Relaxed structures: TiMo2RuN2

Superlattices of TiMo2RuN2 and TiMo2RuC2 were built with (001) interfaces. Each has n planes of N and then n of C, and n was varied. Indices refer to the conventional cell of the ordered crystal (Imm2). Each stands free: its atoms and lattice relaxed, so the two kinds of layer share one in-plane lattice. The two pure crystals are given unstrained, in the same structure.

TiMo2RuN2 (Imm2), relaxed in r2SCAN (VASP):
{"group": "Imm2", "cell": {"a": 4.214, "b": 4.216, "c": 7.955}, "sites": [["Mo", "2a", 0, 0, 0.2641], ["Mo", "2b", 0, 0.5, 0.9759], ["N", "2a", 0, 0, 0.004], ["N", "2b", 0, 0.5, 0.2447], ["Ru", "2b", 0, 0.5, 0.512], ["Ti", "2a", 0, 0, 0.7493]]}

TiMo2RuCN (Imm2), 1 + 1 superlattice, relaxed in PBEsol (VASP):
{"group": "Imm2", "cell": {"a": 4.209, "b": 4.237, "c": 7.874}, "sites": [["C", "2b", 0, 0.5, 0.246], ["Mo", "2a", 0, 0, 0.7458], ["Mo", "2b", 0, 0.5, 0.5099], ["N", "2a", 0, 0, 0.0026], ["Ru", "2b", 0, 0.5, 0.9891], ["Ti", "2a", 0, 0, 0.2566]]}

TiMo2RuCN (Pmm2), 2 + 2 superlattice, relaxed in PBEsol (VASP):
{"group": "Pmm2", "cell": {"a": 4.195, "b": 4.202, "c": 7.941}, "sites": [["C", "1b", 0, 0.5, 0.2483], ["C", "1d", 0.5, 0.5, 0.5033], ["Mo", "1a", 0, 0, 0.2548], ["Mo", "1b", 0, 0.5, 0.9877], ["Mo", "1c", 0.5, 0, 0.4919], ["Mo", "1d", 0.5, 0.5, 0.7585], ["N", "1a", 0, 0, 0.995], ["N", "1c", 0.5, 0, 0.7575], ["Ru", "1b", 0, 0.5, 0.5023], ["Ru", "1c", 0.5, 0, 0.0175], ["Ti", "1a", 0, 0, 0.7388], ["Ti", "1d", 0.5, 0.5, 0.2445]]}

TiMo2RuC2 (Imm2), relaxed in PBEsol (VASP):
{"group": "Imm2", "cell": {"a": 4.197, "b": 4.228, "c": 8.045}, "sites": [["C", "2a", 0, 0, 0.0027], ["C", "2b", 0, 0.5, 0.2509], ["Mo", "2a", 0, 0, 0.2559], ["Mo", "2b", 0, 0.5, 0.9957], ["Ru", "2b", 0, 0.5, 0.4995], ["Ti", "2a", 0, 0, 0.7454]]}
